Relaxed structures: HgSe

In HgSe, one Se atom in 12 was replaced by Cl, Ge or Bi. All runs used one cell of 24 atoms, in which the atoms and the lattice relaxed.

HgSe (P3221), relaxed in r2SCAN+D3(BJ) (VASP):
{"group": "P3_221", "cell": {"a": 4.32, "c": 9.825}, "sites": [["Hg", "3a", 0, 0.6997, "1/3"], ["Se", "3b", 0, 0.5113, "5/6"]]}

Cl substituting for Se in HgSe (P3221), 1 in 12, relaxed in r2SCAN+D3(BJ) (VASP):
24
Lattice="8.5631 0 0 -4.2815 7.4629 0.0439 0 0.0582 9.8856" pbc="T T T"
Hg 3.547 6.349 0.048
Cl 2.291 0.01 1.648
Se 6.274 0.01 1.648
Se -0.07 3.731 1.667
Se 4.211 3.751 1.672
Hg 7.829 1.133 3.291
Hg 1.46 4.984 3.328
Hg 3.418 1.672 3.438
Hg 5.75 4.839 3.399
Se 1.1 1.933 4.867
Se -1.013 5.766 4.941
Se 5.512 1.972 4.977
Se 3.315 5.638 4.989
Hg 1.344 0.039 6.59
Hg 5.644 0.039 6.59
Hg -0.826 3.809 6.558
Hg 3.456 3.731 6.667
Se -0.966 1.902 8.236
Se 1.231 5.568 8.248
Se 3.268 1.774 8.284
Se -3.181 5.608 8.357
Hg 1.468 2.701 9.825
Hg -0.863 5.868 9.786
Hg 5.742 2.556 9.896

Cl substituting for Se in HgSe (P3221), 1 in 12, relaxed in rev-vdW-DF2 (VASP):
24
Lattice="8.5915 0 0 -4.2958 7.4471 0.0219 0 0.0286 9.9289" pbc="T T T"
Hg 3.544 6.305 0.02
Cl 2.221 0.005 1.655
Se 6.251 0.005 1.655
Se -0.126 3.713 1.666
Se 4.17 3.744 1.666
Hg 7.84 1.152 3.311
Hg 1.443 4.987 3.335
Hg 3.447 1.629 3.443
Hg 5.753 4.848 3.4
Se 1.119 1.969 4.898
Se 5.538 2.014 5.015
Se 3.337 5.67 4.998
Se -0.999 5.79 4.951
Hg 1.392 0.019 6.619
Hg 5.722 0.019 6.619
Hg -0.779 3.79 6.589
Hg 3.517 3.696 6.671
Se 1.242 5.472 8.246
Se 3.297 1.695 8.309
Se -0.958 1.815 8.262
Se 5.415 5.516 8.363
Hg -0.849 5.856 9.817
Hg 5.738 2.498 9.926
Hg 1.457 2.637 9.86

Ge substituting for Se in HgSe (P3221), 1 in 12, relaxed in r2SCAN+D3(BJ) (VASP):
24
Lattice="8.7151 0 0 -4.3576 7.4015 0.0283 0 0.0378 9.7297" pbc="T T T"
Hg 1.447 2.435 0.024
Hg 5.906 2.6 0.029
Hg -0.619 6.222 0.114
Ge 2.103 0.006 1.622
Se 6.475 0.006 1.622
Se 4.312 3.76 1.616
Se -0.046 3.654 1.656
Hg 3.738 1.193 3.158
Hg 1.548 4.814 3.243
Hg -2.91 4.979 3.248
Hg 8.055 1.091 3.282
Se -1.058 5.758 4.792
Se 1.065 1.976 4.91
Se 5.481 2.002 4.934
Se 3.307 5.575 4.88
Hg -0.8 3.784 6.428
Hg 1.295 0.025 6.486
Hg 5.657 0.025 6.486
Hg 3.558 3.668 6.573
Se -1.051 1.877 8.121
Se 1.123 5.45 8.067
Se 5.423 5.476 8.092
Se 3.3 1.694 8.21
Hg 3.697 6.361 9.719

Ge substituting for Se in HgSe (P3221), 1 in 12, relaxed in rev-vdW-DF2 (VASP):
24
Lattice="8.6878 0 0 -4.3439 7.408 0.0197 0 0.0263 9.7979" pbc="T T T"
Hg 1.419 2.422 0.012
Hg 5.848 2.546 0.02
Hg -0.646 6.214 0.094
Ge 2.027 0.004 1.633
Se 6.393 0.004 1.633
Se 4.238 3.757 1.624
Se -0.105 3.66 1.662
Hg 3.698 1.203 3.192
Hg 7.998 1.136 3.31
Hg 1.504 4.871 3.266
Hg -2.925 4.995 3.273
Se -1.022 5.79 4.82
Se 1.107 2.01 4.936
Se 3.321 5.629 4.909
Se 5.5 2.034 4.966
Hg 1.35 0.018 6.532
Hg 5.706 0.018 6.532
Hg -0.75 3.771 6.471
Hg 3.594 3.672 6.613
Se 1.156 5.409 8.118
Se 5.451 5.433 8.148
Se -1.023 1.814 8.174
Se 3.322 1.653 8.264
Hg 3.654 6.307 9.774

Bi substituting for Se in HgSe (P3221), 1 in 12, spin-polarized, relaxed in r2SCAN+D3(BJ) (VASP):
24
Lattice="8.7859 0 0 -4.393 7.4848 -0.0052 0 -0.0069 9.875" pbc="T T T"
Hg 5.961 2.652 0.023
Bi 1.985 -0.001 1.646
Se 6.528 -0.001 1.646
Se -0.007 3.719 1.64
Se 4.386 3.763 1.646
Hg 3.828 1.171 3.324
Hg 1.568 4.831 3.264
Hg 8.036 1.119 3.368
Hg 5.917 4.847 3.35
Se 3.335 5.606 4.881
Se -1.073 5.672 4.937
Se 1.037 1.934 4.988
Se 5.597 1.961 5.018
Hg 1.258 -0.005 6.583
Hg 5.752 -0.005 6.583
Hg -0.855 3.748 6.58
Hg 3.538 3.728 6.581
Se 1.204 5.514 8.143
Se 3.32 1.804 8.225
Se 5.43 5.542 8.173
Se -1.058 1.87 8.281
Hg 1.524 2.629 9.811
Hg -0.565 6.305 9.837
Hg 3.643 6.357 9.793

Bi substituting for Se in HgSe (P3221), 1 in 12, spin-polarized, relaxed in rev-vdW-DF2 (VASP) (doubtful):
24
Lattice="8.7287 0 0 -4.3643 7.4225 -0.0115 0 -0.0151 9.9578" pbc="T T T"
Hg 5.847 2.532 0.005
Bi 1.912 -0.003 1.66
Se 6.432 -0.003 1.66
Se -0.102 3.717 1.651
Se 4.262 3.7 1.657
Hg 1.482 4.886 3.303
Hg 3.769 1.155 3.389
Hg 7.974 1.196 3.38
Hg 5.827 4.87 3.357
Se 3.337 5.63 4.916
Se 1.093 1.979 5.031
Se 5.603 2 5.049
Se -1.038 5.668 4.978
Hg 1.34 -0.01 6.639
Hg 5.81 -0.01 6.639
Hg -0.779 3.709 6.647
Hg 3.586 3.693 6.618
Se 1.239 5.402 8.217
Se 5.458 5.423 8.235
Se 3.327 1.735 8.287
Se -1.028 1.773 8.349
Hg 1.463 2.532 9.908
Hg -0.595 6.247 9.877
Hg 3.61 6.206 9.885
